Orthorhombic Hf4Zr2FeAs2 from first principles

This crystal was derived from Zr6FeAs2 (P-62m) by replacing 66.7% of the Zr by Hf in an ordered pattern.

We optimised the atoms and lattice with plane-wave r2SCAN in our DFT code, keeping the symmetry. For comparison we relaxed it with the hybrid HSE06 (our DFT code) and PBEsol (our DFT code).

Computing times, on virtual CPUs of a shared AMD EPYC server
Method | k-points | One run
r2SCAN (our DFT code) | 5×5×9 | 2.1 min on 1 CPU
r2SCAN (GPAW) | 5×5×9 | not given
PBEsol (our DFT code) | 5×5×9 | 88 s on 1 CPU
mBEEF (VASP) | 5×5×9 | not given
r2SCAN+rVV10 (our DFT code) | 5×5×9 | 66 s on 1 CPU
HSE06 (our DFT code) | 5×5×9 | 2.8 min on 8 CPUs
PBEsol+DMFT (w2dynamics) | 10×6×6 | not given
One run is the wall time to compute the 9-atom cell from scratch, at fixed geometry with those k-points, plus any analysis of its bands, orbitals and charges, which differs between methods. DMFT's k-points and times are for primitive cells, which can have fewer atoms, and one run covers its bands and all the iterations of its loop.

The properties listed below are for a state with no moment on Fe. HSE06 tends to make a metal's bands too wide and its moments too large, so a GGA is often nearer to measurement. The density of states is a broadened average over interpolated bands, and can be 20% or more from the value at the Fermi level itself.

Property | r2SCAN | HSE06 | PBEsol
Formation energy (eV/atom) | −0.625 | −0.546 | −0.679
Volume per atom (Å³) | 18.86 | 18.88 | 18.36
Bulk modulus (GPa) | 139 | 140 | 143
Density of states within 0.4 eV of E_F (states/eV per atom) | 0.77 | 0.55 | 0.81
Shear modulus (GPa) | 77 | 87 | 77
Debye temperature from elasticity (K) | 332 | 352 | 331

It has no band gap in r2SCAN, and the states at the Fermi level are mainly Hf d, Zr d and Fe d. It has none in HSE06 either. Dynamical mean-field theory (PBEsol+DMFT in w2dynamics; U = 6.6 eV and J = 0.82 eV on Fe d; a static U of 2 eV on As p) describes the paramagnet at 600 K. Such results depend on U and J, and some true Mott insulators stay metals. The paramagnet is a Fermi liquid. It has a mass enhancement of 1.1 and no large unscreened d moment.

At 0 K, PBEsol finds no imaginary vibration at the zone centre. Its r2SCAN energy of mixing from Zr6FeAs2 and Hf6FeAs2 in the P-62m structure is +30 meV/atom.

The crystal is orthorhombic (Amm2). Its primitive cell in JSON:
{"lattice_angstrom": [[7.4933, 0.0, 0.0], [-3.7466, 6.4731, 0.0], [0.0, 0.0, 3.4994]], "species": ["Fe", "As", "As", "Hf", "Hf", "Hf", "Hf", "Zr", "Zr"], "fractional": [[0.9986, 0.0, 0.0], [0.3347, 0.6685, 0.5], [0.6662, 0.3315, 0.5], [0.41, 0.0, 0.0], [0.591, 0.5914, 0.0], [0.9996, 0.4086, 0.0], [0.7527, 0.0, 0.5], [0.2479, 0.2487, 0.5], [0.9992, 0.7513, 0.5]]}